Relaxed structures: Zr2PdNi3In2

In Zr2PdNi3In2, one Zr atom in 8 was replaced by Ti, Y or Hf. All runs used one cell of 32 atoms, in which the atoms and the lattice relaxed.

Zr2PdNi3In2 (P-4m2), relaxed in r2SCAN+rVV10:
{"group": "P-4m2", "cell": {"a": 4.463, "c": 6.376}, "sites": [["In", "2g", 0, 0.5, 0.7553], ["Ni", "1a", 0, 0, 0], ["Ni", "1b", 0.5, 0.5, 0], ["Ni", "1c", 0.5, 0.5, 0.5], ["Pd", "1d", 0, 0, 0.5], ["Zr", "2g", 0, 0.5, 0.2398]]}

Ti substituting for Zr in Zr2PdNi3In2 (P-4m2), 1 in 8, relaxed in r2SCAN:
32
Lattice="0 8.9165 0 -8.9312 0 0 4.4656 4.4582 6.3822" pbc="T T T"
Ni -6.683 6.687 0.015
Ni -2.248 6.687 0.015
Ni 0 0.108 0.057
Ni -6.808 2.229 0.069
Ni -2.123 2.229 0.069
Ni 0 4.35 0.057
Zr -4.466 2.229 1.513
Ti 0 2.229 1.525
Zr -4.466 6.687 1.535
Zr 0 6.687 1.529
In -6.702 4.451 1.562
In -2.229 4.451 1.562
In -6.702 8.923 1.562
In -2.229 8.923 1.562
Ni -2.169 2.229 3.127
Ni 2.169 2.229 3.127
Pd 0 4.397 3.149
Pd 0 8.977 3.149
Pd -4.466 4.449 3.191
Ni -6.697 6.687 3.169
Ni -2.234 6.687 3.169
Pd -4.466 8.926 3.191
In -4.466 6.687 4.816
In 0 6.687 4.811
In -4.466 11.146 4.839
In 0 11.146 4.818
Zr -2.23 4.46 4.853
Zr 2.23 4.46 4.853
Zr -2.23 8.915 4.853
Zr 2.23 8.915 4.853
Ni 0 8.928 6.376
Ni 0 13.363 6.376

Ti substituting for Zr in Zr2PdNi3In2 (P-4m2), 1 in 8, relaxed in PBEsol:
32
Lattice="0 8.8587 0 -8.8729 0 0 4.4364 4.4294 6.3431" pbc="T T T"
Ni -6.643 6.644 0.015
Ni -2.23 6.644 0.015
Ni 0 0.096 0.054
Ni -6.748 2.215 0.058
Ni -2.125 2.215 0.058
Ni 0 4.334 0.054
Zr -4.436 2.215 1.509
Ti 0 2.215 1.513
Zr -4.436 6.644 1.527
Zr 0 6.644 1.523
In -6.657 4.422 1.55
In -2.215 4.422 1.55
In -6.657 8.866 1.55
In -2.215 8.866 1.55
Ni -2.153 2.215 3.113
Ni 2.153 2.215 3.113
Pd 0 4.368 3.13
Pd 0 8.92 3.13
Pd -4.436 4.422 3.172
Ni -6.651 6.644 3.154
Ni -2.222 6.644 3.154
Pd -4.436 8.866 3.172
Zr -2.215 4.43 4.821
Zr 2.215 4.43 4.821
In -4.436 6.644 4.79
In 0 6.644 4.781
Zr -2.215 8.858 4.821
Zr 2.215 8.858 4.821
In -4.436 11.073 4.809
In 0 11.073 4.795
Ni 0 8.867 6.341
Ni 0 13.28 6.341

Ti substituting for Zr in Zr2PdNi3In2 (P-4m2), 1 in 8, relaxed in r2SCAN+rVV10:
32
Lattice="0 8.8843 0 -8.8994 0 0 4.4497 4.4422 6.3566" pbc="T T T"
Ni -6.66 6.663 0.015
Ni -2.239 6.663 0.015
Ni 0 0.104 0.057
Ni -6.779 2.221 0.066
Ni -2.12 2.221 0.066
Ni 0 4.338 0.057
Zr -4.45 2.221 1.508
Ti 0 2.221 1.519
Zr -4.45 6.663 1.529
Zr 0 6.663 1.524
In -6.678 4.435 1.555
In -2.222 4.435 1.555
In -6.678 8.891 1.555
In -2.222 8.891 1.555
Ni -2.161 2.221 3.116
Ni 2.161 2.221 3.116
Pd 0 4.38 3.136
Pd 0 8.946 3.136
Pd -4.45 4.434 3.178
Ni -6.672 6.663 3.158
Ni -2.227 6.663 3.158
Pd -4.45 8.893 3.178
Zr -2.222 4.443 4.832
Zr 2.222 4.443 4.832
In -4.45 6.663 4.798
In 0 6.663 4.79
Zr -2.222 8.883 4.832
Zr 2.222 8.883 4.832
In -4.45 11.105 4.818
In 0 11.105 4.8
Ni 0 8.895 6.352
Ni 0 13.316 6.352

Ti substituting for Zr in Zr2PdNi3In2 (P-4m2), 1 in 8, relaxed in HSE06:
32
Lattice="0 8.9107 0 -8.924 0 0 4.462 4.4553 6.379" pbc="T T T"
Ni -6.676 6.683 0.022
Ni -2.248 6.683 0.022
Ni 0 0.103 0.054
Ni -6.792 2.228 0.063
Ni -2.132 2.228 0.063
Ni 0 4.353 0.054
Zr -4.462 2.228 1.519
Ti 0 2.228 1.522
Zr -4.462 6.683 1.536
Zr 0 6.683 1.532
In -6.698 4.446 1.558
In -2.226 4.446 1.558
In -6.698 8.92 1.558
In -2.226 8.92 1.558
Ni -2.16 2.228 3.12
Ni 2.16 2.228 3.12
Pd 0 4.395 3.151
Pd -4.462 4.45 3.19
Ni -6.688 6.683 3.163
Ni -2.236 6.683 3.163
Pd -4.462 8.916 3.19
Pd 0 8.971 3.151
Zr -2.228 4.455 4.849
Zr 2.228 4.455 4.849
In -4.462 6.683 4.821
In 0 6.683 4.812
Zr -2.228 8.911 4.849
Zr 2.228 8.911 4.849
In -4.462 11.138 4.839
In 0 11.138 4.822
Ni 0 8.924 6.377
Ni 0 13.353 6.377

Y substituting for Zr in Zr2PdNi3In2 (P-4m2), 1 in 8, relaxed in r2SCAN:
32
Lattice="0 8.994 0 -8.9971 0 0 4.4985 4.497 6.4205" pbc="T T T"
Zr -4.499 2.249 1.55
Zr -4.499 6.746 1.535
Zr 0 6.746 1.544
Y 0 2.249 1.553
In -6.739 4.507 1.569
In -2.258 4.507 1.569
In -6.739 8.984 1.569
In -2.258 8.984 1.569
Pd -4.499 4.5 3.212
Pd 0 4.546 3.242
Ni -2.25 6.746 3.229
Ni 2.25 6.746 3.229
Pd 0 8.945 3.242
Pd -4.499 8.991 3.212
Ni -6.662 11.243 3.299
Ni -2.335 11.243 3.299
In -4.499 6.746 4.849
In 0 6.746 4.837
In -4.499 11.243 4.841
Zr -2.253 4.498 4.88
Zr 2.253 4.498 4.88
Zr -2.253 8.993 4.88
Zr 2.253 8.993 4.88
In 0 11.243 4.862
Ni -2.145 6.746 6.35
Ni 2.145 6.746 6.35
Ni 0 4.521 6.416
Ni 0 8.97 6.416
Ni -4.499 9.094 6.373
Ni -2.271 11.243 6.4
Ni 2.271 11.243 6.4
Ni -4.499 13.391 6.373

Y substituting for Zr in Zr2PdNi3In2 (P-4m2), 1 in 8, relaxed in PBEsol:
32
Lattice="0 8.9336 0 -8.9371 0 0 4.4685 4.4668 6.3792" pbc="T T T"
Zr -4.469 2.233 1.538
Y 0 2.233 1.547
Zr -4.469 6.7 1.53
Zr 0 6.7 1.533
In -6.695 4.475 1.558
In -2.242 4.475 1.558
In -6.695 8.925 1.558
In -2.242 8.925 1.558
Pd -4.469 4.467 3.192
Pd 0 4.517 3.22
Ni -2.232 6.7 3.205
Ni 2.232 6.7 3.205
Pd -4.469 8.934 3.192
Pd 0 8.883 3.22
Ni -6.618 11.167 3.267
Ni -2.319 11.167 3.267
Zr -2.237 4.468 4.847
Zr 2.237 4.468 4.847
In -4.469 6.7 4.819
In 0 6.7 4.811
Zr -2.237 8.933 4.847
Zr 2.237 8.933 4.847
In -4.469 11.167 4.816
In 0 11.167 4.827
Ni -2.143 6.7 6.314
Ni 2.143 6.7 6.314
Ni -4.469 9.021 6.333
Ni -4.469 13.313 6.333
Ni 0 4.482 6.374
Ni 0 8.918 6.374
Ni -2.248 11.167 6.364
Ni 2.248 11.167 6.364

Y substituting for Zr in Zr2PdNi3In2 (P-4m2), 1 in 8, relaxed in r2SCAN+rVV10:
32
Lattice="0 8.9608 0 -8.964 0 0 4.482 4.4804 6.3952" pbc="T T T"
Zr -4.482 2.24 1.544
Y 0 2.24 1.547
Zr -4.482 6.721 1.53
Zr 0 6.721 1.539
In -6.715 4.49 1.563
In -2.249 4.49 1.563
In -6.715 8.952 1.563
In -2.249 8.952 1.563
Pd -4.482 4.482 3.201
Pd 0 4.528 3.229
Ni -2.241 6.721 3.215
Ni 2.241 6.721 3.215
Pd 0 8.913 3.229
Pd -4.482 8.959 3.201
Ni -6.639 11.201 3.281
Ni -2.325 11.201 3.281
In -4.482 6.721 4.83
In 0 6.721 4.818
In -4.482 11.201 4.823
In 0 11.201 4.842
Zr -2.244 4.481 4.861
Zr 2.244 4.481 4.861
Zr -2.244 8.96 4.861
Zr 2.244 8.96 4.861
Ni -2.14 6.721 6.327
Ni 2.14 6.721 6.327
Ni -4.482 9.057 6.348
Ni -4.482 13.345 6.348
Ni 0 4.503 6.39
Ni 0 8.938 6.39
Ni -2.262 11.201 6.377
Ni 2.262 11.201 6.377

Y substituting for Zr in Zr2PdNi3In2 (P-4m2), 1 in 8, relaxed in HSE06:
32
Lattice="0 8.9934 0 -8.992 0 0 4.496 4.4967 6.4201" pbc="T T T"
Ni -4.496 0.028 0.001
Ni -4.496 4.469 0.001
Zr -4.496 2.248 1.548
Zr -4.496 6.745 1.54
Zr 0 6.745 1.543
Y 0 2.248 1.553
In -6.731 4.515 1.564
In -2.261 4.515 1.564
In -6.731 8.975 1.564
In -2.261 8.975 1.564
Pd -4.496 4.493 3.211
Pd 0 4.545 3.237
Ni -2.243 6.745 3.243
Ni 2.243 6.745 3.243
Pd 0 8.946 3.237
Pd -4.496 8.997 3.211
Ni -6.657 11.242 3.308
Ni -2.335 11.242 3.308
In -4.496 6.745 4.841
In 0 6.745 4.838
In -4.496 11.242 4.845
Zr -2.251 4.498 4.879
Zr 2.251 4.498 4.879
Zr -2.251 8.992 4.879
Zr 2.251 8.992 4.879
In 0 11.242 4.873
Ni -2.143 6.745 6.34
Ni 2.143 6.745 6.34
Ni -4.496 9.093 6.375
Ni -2.276 11.242 6.388
Ni 2.276 11.242 6.388
Ni -4.496 13.391 6.375

Hf substituting for Zr in Zr2PdNi3In2 (P-4m2), 1 in 8, relaxed in r2SCAN:
32
Lattice="0 8.949 0 -8.9537 0 0 4.4769 4.4745 6.3975" pbc="T T T"
Ni 0 0.019 0.01
Ni -6.734 2.237 0.016
Ni -2.22 2.237 0.016
Ni 0 4.456 0.01
Ni -6.718 6.712 0.004
Ni -2.236 6.712 0.004
Zr -4.477 2.237 1.533
Hf 0 2.237 1.536
Zr -4.477 6.712 1.534
Zr 0 6.712 1.536
In -6.713 4.476 1.565
In -2.241 4.476 1.565
In -6.713 8.948 1.565
In -2.241 8.948 1.565
Ni -2.219 2.237 3.18
Ni 2.219 2.237 3.18
Pd -4.477 4.475 3.201
Pd 0 4.455 3.187
Ni -6.713 6.712 3.196
Ni -2.241 6.712 3.196
Pd -4.477 8.949 3.201
Pd 0 8.969 3.187
In -4.477 6.712 4.834
In 0 6.712 4.828
In -4.477 11.186 4.834
In 0 11.186 4.84
Zr -2.237 4.474 4.864
Zr 2.237 4.474 4.864
Zr -2.237 8.949 4.864
Zr 2.237 8.949 4.864
Ni 0 4.478 6.395
Ni 0 8.946 6.395

Hf substituting for Zr in Zr2PdNi3In2 (P-4m2), 1 in 8, relaxed in PBEsol:
32
Lattice="0 8.8927 0 -8.8965 0 0 4.4482 4.4464 6.3587" pbc="T T T"
Ni 0 0.017 0.009
Ni -6.689 2.223 0.012
Ni -2.208 2.223 0.012
Ni 0 4.43 0.009
Ni -6.674 6.67 0.003
Ni -2.223 6.67 0.003
Zr -4.448 2.223 1.525
Hf 0 2.223 1.528
Zr -4.448 6.67 1.527
Zr 0 6.67 1.527
In -6.67 4.448 1.554
In -2.227 4.448 1.554
In -6.67 8.891 1.554
In -2.227 8.891 1.554
Ni -2.209 2.223 3.164
Ni 2.209 2.223 3.164
Pd -4.448 4.445 3.182
Pd 0 4.43 3.169
Ni -6.672 6.67 3.178
Ni -2.225 6.67 3.178
Pd -4.448 8.894 3.182
Pd 0 8.909 3.169
Zr -2.223 4.446 4.833
Zr 2.223 4.446 4.833
In -4.448 6.67 4.804
In 0 6.67 4.801
Zr -2.223 8.893 4.833
Zr 2.223 8.893 4.833
In -4.448 11.116 4.807
In 0 11.116 4.811
Ni 0 4.448 6.357
Ni 0 8.891 6.357

Hf substituting for Zr in Zr2PdNi3In2 (P-4m2), 1 in 8, relaxed in r2SCAN+rVV10:
32
Lattice="0 8.9162 0 -8.9208 0 0 4.4604 4.4581 6.3715" pbc="T T T"
Ni 0 0.014 0.011
Ni -6.705 2.229 0.015
Ni -2.216 2.229 0.015
Ni 0 4.444 0.011
Ni -6.697 6.687 0.004
Ni -2.224 6.687 0.004
Zr -4.46 2.229 1.529
Hf 0 2.229 1.528
Zr -4.46 6.687 1.527
Zr 0 6.687 1.532
In -6.689 4.459 1.558
In -2.232 4.459 1.558
In -6.689 8.915 1.558
In -2.232 8.915 1.558
Ni -2.208 2.229 3.167
Ni 2.208 2.229 3.167
Pd 0 4.435 3.174
Pd -4.46 4.461 3.188
Ni -6.685 6.687 3.183
Ni -2.236 6.687 3.183
Pd -4.46 8.913 3.188
Pd 0 8.939 3.174
Zr -2.229 4.458 4.843
Zr 2.229 4.458 4.843
In -4.46 6.687 4.817
In 0 6.687 4.805
Zr -2.229 8.917 4.843
Zr 2.229 8.917 4.843
In -4.46 11.145 4.811
In 0 11.145 4.822
Ni 0 4.465 6.369
Ni 0 8.909 6.369

Hf substituting for Zr in Zr2PdNi3In2 (P-4m2), 1 in 8, relaxed in HSE06:
32
Lattice="0 8.9455 0 -8.9494 0 0 4.4747 4.4728 6.3964" pbc="T T T"
Ni 0 0.009 0.005
Ni -6.721 2.236 0.01
Ni -2.228 2.236 0.01
Ni 0 4.464 0.005
Ni -6.717 6.709 0.003
Ni -2.233 6.709 0.003
Zr -4.475 2.236 1.535
Hf 0 2.236 1.535
Zr -4.475 6.709 1.535
Zr 0 6.709 1.538
In -6.709 4.476 1.562
In -2.241 4.476 1.562
In -6.709 8.942 1.562
In -2.241 8.942 1.562
Ni -2.223 2.236 3.183
Ni 2.223 2.236 3.183
Pd -4.475 4.473 3.202
Pd 0 4.458 3.191
Ni -6.71 6.709 3.197
Ni -2.239 6.709 3.197
Pd -4.475 8.945 3.202
Pd 0 8.961 3.191
In -4.475 6.709 4.835
In 0 6.709 4.83
In -4.475 11.182 4.834
In 0 11.182 4.844
Zr -2.236 4.472 4.862
Zr 2.236 4.472 4.862
Zr -2.236 8.946 4.862
Zr 2.236 8.946 4.862
Ni 0 4.478 6.393
Ni 0 8.94 6.393
